Relaxed structures: TiTaFe2

In TiTaFe2, every Ti atom was replaced by Al, Sc or W. Each began in the structure of TiTaFe2, and the atoms and the lattice relaxed within its symmetry.

TiTaFe2 (Fm-3m), spin-polarized, relaxed in PBEsol (VASP):
{"group": "Fm-3m", "cell": {"a": 5.946}, "sites": [["Fe", "8c", 0.25, 0.25, 0.25], ["Ta", "4b", 0, 0, 0.5], ["Ti", "4a", 0, 0, 0]]}

TiTaFe2 (Fm-3m), spin-polarized, relaxed in r2SCAN (VASP) (doubtful):
{"group": "Fm-3m", "cell": {"a": 6.038}, "sites": [["Fe", "8c", 0.25, 0.25, 0.25], ["Ta", "4b", 0, 0, 0.5], ["Ti", "4a", 0, 0, 0]]}

ScTaFe2 (Fm-3m), relaxed in PBEsol (VASP):
{"group": "Fm-3m", "cell": {"a": 6.055}, "sites": [["Fe", "8c", 0.25, 0.25, 0.25], ["Sc", "4a", 0, 0, 0], ["Ta", "4b", 0, 0, 0.5]]}

ScTaFe2 (Fm-3m), relaxed in r2SCAN (VASP):
{"group": "Fm-3m", "cell": {"a": 6.107}, "sites": [["Fe", "8c", 0.25, 0.25, 0.25], ["Sc", "4a", 0, 0, 0], ["Ta", "4b", 0, 0, 0.5]]}

WTaFe2 (Fm-3m), spin-polarized, relaxed in r2SCAN (VASP):
{"group": "Fm-3m", "cell": {"a": 6.071}, "sites": [["Fe", "8c", 0.25, 0.25, 0.25], ["Ta", "4b", 0, 0, 0.5], ["W", "4a", 0, 0, 0]]}

ScTaFe2 (Fm-3m), held on the lattice of TiTaFe2, spin-polarized, relaxed in PBEsol (VASP):
{"group": "Fm-3m", "cell": {"a": 5.946}, "sites": [["Fe", "8c", 0.25, 0.25, 0.25], ["Sc", "4a", 0, 0, 0], ["Ta", "4b", 0, 0, 0.5]]}

ScTaFe2 (Fm-3m), held on the lattice of TiTaFe2, spin-polarized, relaxed in r2SCAN (VASP):
{"group": "Fm-3m", "cell": {"a": 6.038}, "sites": [["Fe", "8c", 0.25, 0.25, 0.25], ["Sc", "4a", 0, 0, 0], ["Ta", "4b", 0, 0, 0.5]]}
